Relaxed structures: Sc2GeS

In Sc2GeS, one S atom in 7 was replaced by N, Cl or As. All runs used one cell of 28 atoms, in which the atoms and the lattice relaxed.

Sc2GeS (R-3m), relaxed in HSE06:
{"group": "R-3m", "cell": {"a": 3.787, "c": 18.804}, "sites": [["Ge", "3a", 0, 0, 0], ["S", "3b", 0, 0, 0.5], ["Sc", "6c", 0, 0, 0.2507]]}

N substituting for S in Sc2GeS (R-3m), 1 in 7, relaxed in r2SCAN:
{"group": "R-3", "cell": {"a": 9.823, "c": 18.901}, "sites": [["Ge", "3b", 0, 0, 0.5], ["Ge", "18f", 0.0368, 0.7979, 0.1672], ["N", "3a", 0, 0, 0], ["S", "18f", 0.0513, 0.8121, 0.6672], ["Sc", "6c", 0, 0, 0.249], ["Sc", "18f", 0.0366, 0.8231, 0.9245], ["Sc", "18f", 0.0533, 0.8127, 0.4159]]}

N substituting for S in Sc2GeS (R-3m), 1 in 7, relaxed in PBEsol:
{"group": "R-3", "cell": {"a": 9.592, "c": 18.997}, "sites": [["Ge", "3b", 0, 0, 0.5], ["Ge", "18f", 0.0312, 0.7914, 0.167], ["N", "3a", 0, 0, 0], ["S", "18f", 0.0527, 0.8143, 0.6678], ["Sc", "6c", 0, 0, 0.2499], ["Sc", "18f", 0.0331, 0.8218, 0.9274], ["Sc", "18f", 0.056, 0.815, 0.4131]]}

N substituting for S in Sc2GeS (R-3m), 1 in 7, relaxed in HSE06:
{"group": "R-3", "cell": {"a": 9.822, "c": 18.845}, "sites": [["Ge", "3b", 0, 0, 0.5], ["Ge", "18f", 0.0354, 0.7966, 0.1672], ["N", "3a", 0, 0, 0], ["S", "18f", 0.0516, 0.8126, 0.6674], ["Sc", "6c", 0, 0, 0.2485], ["Sc", "18f", 0.035, 0.8227, 0.9245], ["Sc", "18f", 0.0541, 0.8135, 0.4162]]}

Cl substituting for S in Sc2GeS (R-3m), 1 in 7, relaxed in r2SCAN:
{"group": "R-3", "cell": {"a": 10.065, "c": 18.832}, "sites": [["Cl", "3b", 0, 0, 0.5], ["Ge", "3a", 0, 0, 0], ["Ge", "18f", 0.0507, 0.2363, 0.6653], ["S", "18f", 0.0476, 0.2392, 0.1664], ["Sc", "6c", 0, 0, 0.2506], ["Sc", "18f", 0.0451, 0.2368, 0.9174], ["Sc", "18f", 0.0523, 0.25, 0.4131]]}

Cl substituting for S in Sc2GeS (R-3m), 1 in 7, relaxed in PBEsol:
{"group": "R-3", "cell": {"a": 9.892, "c": 18.652}, "sites": [["Cl", "3b", 0, 0, 0.5], ["Ge", "3a", 0, 0, 0], ["Ge", "18f", 0.0509, 0.2361, 0.6655], ["S", "18f", 0.047, 0.2388, 0.1663], ["Sc", "6c", 0, 0, 0.248], ["Sc", "18f", 0.0448, 0.2371, 0.9153], ["Sc", "18f", 0.0527, 0.2494, 0.4153]]}

Cl substituting for S in Sc2GeS (R-3m), 1 in 7, relaxed in HSE06:
{"group": "R-3", "cell": {"a": 10.079, "c": 18.767}, "sites": [["Cl", "3b", 0, 0, 0.5], ["Ge", "3a", 0, 0, 0], ["Ge", "18f", 0.051, 0.2362, 0.6651], ["S", "18f", 0.0475, 0.2391, 0.1663], ["Sc", "6c", 0, 0, 0.2509], ["Sc", "18f", 0.045, 0.2367, 0.9178], ["Sc", "18f", 0.0529, 0.251, 0.4127]]}

As substituting for S in Sc2GeS (R-3m), 1 in 7, relaxed in r2SCAN:
{"group": "R-3", "cell": {"a": 10.013, "c": 19.006}, "sites": [["As", "3b", 0, 0, 0.5], ["Ge", "3a", 0, 0, 0], ["Ge", "18f", 0.0485, 0.2381, 0.6668], ["S", "18f", 0.046, 0.236, 0.1666], ["Sc", "6c", 0, 0, 0.2495], ["Sc", "18f", 0.0474, 0.2381, 0.9168], ["Sc", "18f", 0.0485, 0.2401, 0.4172]]}

As substituting for S in Sc2GeS (R-3m), 1 in 7, relaxed in PBEsol:
{"group": "R-3", "cell": {"a": 9.822, "c": 18.918}, "sites": [["As", "3b", 0, 0, 0.5], ["Ge", "3a", 0, 0, 0], ["Ge", "18f", 0.0491, 0.2374, 0.6667], ["S", "18f", 0.046, 0.2365, 0.1665], ["Sc", "6c", 0, 0, 0.247], ["Sc", "18f", 0.0467, 0.2379, 0.9147], ["Sc", "18f", 0.0493, 0.2419, 0.4188]]}

As substituting for S in Sc2GeS (R-3m), 1 in 7, relaxed in HSE06:
{"group": "R-3", "cell": {"a": 10.011, "c": 18.968}, "sites": [["As", "3a", 0, 0, 0], ["Ge", "3b", 0, 0, 0.5], ["Ge", "18f", 0.0484, 0.8103, 0.1668], ["S", "18f", 0.0459, 0.81, 0.6666], ["Sc", "6c", 0, 0, 0.2503], ["Sc", "18f", 0.0474, 0.8093, 0.417], ["Sc", "18f", 0.0484, 0.8084, 0.917]]}
